Relaxed structures: Rb3WO3F3

In Rb3WO3F3, one O atom in 9 was replaced by P, S or As. All runs used one cell of 30 atoms, in which the atoms and the lattice relaxed.

Rb3WO3F3 (R3), relaxed in PBEsol:
{"group": "R3", "cell": {"a": 6.441, "c": 15.781}, "sites": [["F", "9b", 0.1364, 0.7255, 0.3258], ["O", "9b", 0.057, 0.4621, 0.4677], ["Rb", "3a", 0, 0, 0.0033], ["Rb", "3a", 0, 0, 0.2409], ["Rb", "3a", 0, 0, 0.5039], ["W", "3a", 0, 0, 0.7514]]}

P substituting for O in Rb3WO3F3 (R3), 1 in 9, spin-polarized, relaxed in PBEsol:
30
Lattice="-6.4684 -0.1284 0.0779 3.1238 -5.6137 0.0863 -0.1906 -0.3582 16.1488" pbc="T T T"
Rb -0.02 -0.006 0.099
W -0.075 -3.771 1.439
O 1.499 -4.16 2.178
O -0.442 -2.192 2.177
O -1.18 -4.866 2.309
Rb -3.277 -1.976 2.638
Rb -3.308 -5.679 4.07
F -2.335 -0.747 4.916
F -2.709 -3.231 5.048
Rb -0.058 -3.78 5.225
F -4.777 -1.753 5.3
W -3.112 -1.826 6.521
O -3.586 -0.272 7.227
O -1.562 -2.232 7.261
P -4.279 -3.344 7.881
Rb -6.278 -0.683 8.503
Rb -0.409 -4.17 9.47
F 1.445 -5.706 10.849
F 0.143 -1.902 10.917
F -2.48 -5.108 11.005
Rb -3.547 -2.36 11.227
W -0.302 -0.384 12.286
O -4.052 -4.535 13.141
O -1.463 -1.456 13.112
O -5.251 -0.899 13.21
Rb -0.366 -4.208 13.697
Rb -3.54 -2.339 14.839
F 0.714 -3.078 16.057
F 0.114 -5.61 16.162
F -1.78 -3.845 16.174

P substituting for O in Rb3WO3F3 (R3), 1 in 9, spin-polarized, relaxed in r2SCAN:
30
Lattice="-6.4892 -0.1381 0.0761 3.1262 -5.6493 0.0933 -0.1868 -0.3786 16.1479" pbc="T T T"
Rb -0.018 -0.008 0.078
W -0.086 -3.803 1.457
O 1.471 -4.22 2.2
O -0.425 -2.221 2.191
O -1.214 -4.874 2.316
Rb -3.311 -1.999 2.588
Rb -3.326 -5.727 4.117
F -2.376 -0.765 4.883
F -2.712 -3.24 5.004
Rb -0.052 -3.811 5.164
F -4.793 -1.791 5.311
W -3.103 -1.854 6.498
O -1.543 -2.25 7.207
O -3.576 -0.314 7.22
P -4.24 -3.412 7.857
Rb -6.28 -0.741 8.53
Rb -0.429 -4.196 9.453
F 1.48 -5.726 10.845
F -2.434 -5.219 11.048
F 0.112 -1.948 10.975
Rb -3.56 -2.362 11.231
W -0.31 -0.386 12.313
O -4.043 -4.564 13.134
O -1.514 -1.405 13.131
O -5.314 -0.941 13.269
Rb -0.381 -4.247 13.68
Rb -3.556 -2.373 14.865
F 0.731 -3.148 16.074
F 0.086 -5.667 16.176
F -1.778 -3.87 16.182

P substituting for O in Rb3WO3F3 (R3), 1 in 9, spin-polarized, relaxed in HSE06:
30
Lattice="-6.5445 -0.1115 0.0603 3.1771 -5.6814 0.1137 -0.1436 -0.4091 16.4259" pbc="T T T"
Rb -0.021 -0.008 0.12
W -0.072 -3.812 1.472
O 1.478 -4.214 2.22
O -0.433 -2.246 2.206
O -1.188 -4.893 2.316
Rb -3.323 -1.979 2.667
Rb -3.352 -5.717 4.161
F -2.423 -0.721 4.982
F -2.757 -3.207 5.116
Rb -0.074 -3.795 5.326
F -4.846 -1.745 5.408
W -3.158 -1.804 6.597
O -1.604 -2.172 7.302
O -3.637 -0.28 7.322
P -4.262 -3.374 7.976
Rb -6.341 -0.712 8.662
Rb -0.289 -4.314 9.694
F 1.566 -5.84 11.09
F 0.204 -1.979 11.137
F -2.431 -5.239 11.229
Rb -3.518 -2.452 11.417
W -0.232 -0.458 12.509
O -1.392 -1.516 13.322
O -4.001 -4.669 13.362
O -5.273 -0.96 13.413
Rb -0.286 -4.305 13.971
Rb -3.516 -2.408 15.088
F 0.797 -3.177 16.377
F 0.162 -5.706 16.468
F -1.713 -3.909 16.464

S substituting for O in Rb3WO3F3 (R3), 1 in 9, relaxed in PBEsol:
30
Lattice="-6.4766 -0.1229 0.0804 3.1322 -5.5866 0.0464 -0.1968 -0.2461 16.0319" pbc="T T T"
Rb -0.026 -0.011 0.056
W -0.075 -3.765 1.401
O 1.501 -4.141 2.142
O -0.463 -2.195 2.148
O -1.173 -4.875 2.262
Rb -3.271 -1.982 2.67
Rb -3.304 -5.686 3.967
F -2.275 -0.807 4.968
F -2.764 -3.318 5.139
Rb -0.014 -3.737 5.238
F -4.691 -1.678 5.215
W -3.116 -1.844 6.547
O -1.51 -2.176 7.198
O -3.535 -0.284 7.256
S -4.35 -3.212 7.858
Rb -6.311 -0.526 8.376
Rb -0.459 -3.977 9.32
F 1.441 -5.536 10.689
F 0.136 -1.763 10.785
F -2.491 -4.945 10.87
Rb -3.567 -2.225 11.07
W -0.321 -0.263 12.168
O -4.072 -4.389 13.003
O -1.488 -1.344 12.972
O -5.285 -0.784 13.102
Rb -0.377 -4.067 13.533
Rb -3.554 -2.217 14.707
F 0.698 -2.946 15.911
F 0.123 -5.477 16.002
F -1.784 -3.733 16.019

S substituting for O in Rb3WO3F3 (R3), 1 in 9, relaxed in r2SCAN:
30
Lattice="-6.494 -0.1324 0.0813 3.1331 -5.622 0.0479 -0.1998 -0.2537 16.0301" pbc="T T T"
Rb -0.025 -0.017 0.034
W -0.085 -3.8 1.415
O 1.479 -4.203 2.154
O -0.442 -2.228 2.16
O -1.2 -4.888 2.27
Rb -3.298 -2.013 2.627
Rb -3.318 -5.739 4
F -2.305 -0.828 4.935
F -2.77 -3.336 5.109
Rb -0.002 -3.773 5.173
F -4.702 -1.708 5.229
W -3.103 -1.868 6.531
O -1.485 -2.19 7.141
O -3.512 -0.317 7.25
S -4.304 -3.256 7.861
Rb -6.312 -0.567 8.401
Rb -0.488 -3.991 9.294
F 1.469 -5.543 10.67
F 0.091 -1.8 10.844
F -2.446 -5.049 10.907
Rb -3.589 -2.206 11.071
W -0.34 -0.25 12.19
O -4.074 -4.399 12.982
O -1.556 -1.273 12.987
O -5.362 -0.81 13.166
Rb -0.405 -4.092 13.507
Rb -3.578 -2.24 14.731
F 0.701 -3.005 15.919
F 0.085 -5.523 16.009
F -1.794 -3.749 16.029

S substituting for O in Rb3WO3F3 (R3), 1 in 9, relaxed in HSE06:
30
Lattice="-6.5512 -0.1169 0.0771 3.1747 -5.6476 0.055 -0.1875 -0.265 16.2557" pbc="T T T"
Rb -0.028 -0.009 0.055
W -0.074 -3.804 1.424
O 1.483 -4.189 2.166
O -0.456 -2.248 2.171
O -1.173 -4.903 2.266
Rb -3.309 -1.994 2.709
Rb -3.341 -5.736 4.026
F -2.313 -0.818 5.052
F -2.808 -3.328 5.219
Rb -0.018 -3.768 5.312
F -4.734 -1.672 5.301
W -3.154 -1.852 6.63
O -1.565 -2.178 7.278
O -3.572 -0.314 7.347
S -4.385 -3.237 7.935
Rb -6.397 -0.533 8.499
Rb -0.42 -4.052 9.472
F 1.503 -5.614 10.865
F -2.496 -5.037 11.042
F 0.144 -1.795 10.958
Rb -3.59 -2.271 11.211
W -0.303 -0.288 12.341
O -1.471 -1.353 13.135
O -4.079 -4.479 13.171
O -5.359 -0.809 13.271
Rb -0.353 -4.123 13.737
Rb -3.577 -2.252 14.906
F 0.126 -5.536 16.241
F 0.731 -3.007 16.164
F -1.766 -3.765 16.255

As substituting for O in Rb3WO3F3 (R3), 1 in 9, spin-polarized, relaxed in PBEsol:
30
Lattice="-6.4983 -0.0657 0.0082 3.1923 -5.6377 0.1931 -0.0205 -0.5631 16.3632" pbc="T T T"
Rb 3.162 -5.642 0.394
W -0.068 -3.748 1.515
O -0.432 -2.162 2.238
O 1.478 -4.163 2.293
O -1.214 -4.825 2.353
Rb -3.322 -1.892 2.572
Rb -3.31 -5.592 4.229
F -2.489 -0.587 4.839
F -2.698 -3.076 4.961
Rb -0.096 -3.694 5.291
F -4.833 -1.705 5.306
W -3.122 -1.697 6.455
O -1.52 -1.974 7.113
O -0.496 -5.845 7.422
As -4.087 -3.453 7.892
Rb -6.168 -0.829 8.638
Rb -0.062 -4.535 9.793
F -1.462 -0.394 10.963
F 0.389 -2.175 11.121
F -2.241 -5.329 11.258
Rb -3.333 -2.635 11.435
W -0.079 -0.673 12.499
O -1.232 -1.763 13.308
O -3.823 -4.792 13.388
O -5.057 -1.111 13.357
Rb -0.129 -4.436 14.007
Rb -3.347 -2.538 15.041
F -1.57 -4.005 16.423
F 0.942 -3.279 16.365
F 0.308 -5.809 16.465

As substituting for O in Rb3WO3F3 (R3), 1 in 9, spin-polarized, relaxed in r2SCAN:
30
Lattice="-6.5209 -0.0256 -0.0436 3.2401 -5.6723 0.2344 0.1138 -0.6077 16.4347" pbc="T T T"
Rb -0.048 -0.048 0.211
W -0.068 -3.796 1.566
O -0.389 -2.211 2.301
O -1.254 -4.841 2.372
O 1.453 -4.262 2.351
Rb -3.361 -1.914 2.468
Rb -3.327 -5.598 4.339
F -2.651 -0.502 4.663
F -2.732 -3.004 4.93
Rb -0.107 -3.643 5.226
F -4.861 -1.675 5.357
W -3.09 -1.556 6.377
O -1.397 -1.634 6.814
O -0.452 -5.752 7.37
As -3.779 -3.303 8.001
Rb -6.142 -0.845 8.652
Rb 0.14 -4.678 9.848
F -1.304 -0.434 11.062
F 0.498 -2.282 11.203
F -2.038 -5.447 11.344
Rb -3.177 -2.712 11.521
W 0.081 -0.772 12.597
O -1.093 -1.838 13.394
O -4.935 -1.212 13.398
O -3.603 -4.888 13.486
Rb 0.041 -4.524 14.092
Rb -3.204 -2.607 15.119
F -1.41 -4.035 16.526
F 1.119 -3.389 16.5
F 0.416 -5.901 16.573

As substituting for O in Rb3WO3F3 (R3), 1 in 9, spin-polarized, relaxed in HSE06:
30
Lattice="-6.5695 -0.0646 0.0079 3.2289 -5.7054 0.1959 -0.0196 -0.5699 16.5758" pbc="T T T"
Rb -0.031 -0.013 0.192
W -0.067 -3.803 1.533
O 1.465 -4.221 2.306
O -0.426 -2.232 2.257
O -1.209 -4.872 2.355
Rb -3.361 -1.92 2.609
Rb -3.364 -5.649 4.288
F -2.56 -0.588 4.902
F -2.748 -3.081 5.038
Rb -0.103 -3.719 5.347
F -4.887 -1.706 5.408
W -3.16 -1.691 6.532
O -1.559 -1.948 7.153
O -0.484 -5.931 7.514
As -4.1 -3.465 7.991
Rb -6.264 -0.842 8.758
Rb -0.044 -4.603 9.932
F 1.773 -6.1 11.326
F 0.376 -2.201 11.291
F -2.259 -5.428 11.415
Rb -3.363 -2.67 11.577
W -0.069 -0.687 12.667
O -3.83 -4.879 13.549
O -1.223 -1.756 13.473
O -5.133 -1.132 13.518
Rb -0.113 -4.495 14.196
Rb -3.376 -2.571 15.236
F -1.56 -4.046 16.646
F 0.961 -3.343 16.598
F 0.303 -5.872 16.688
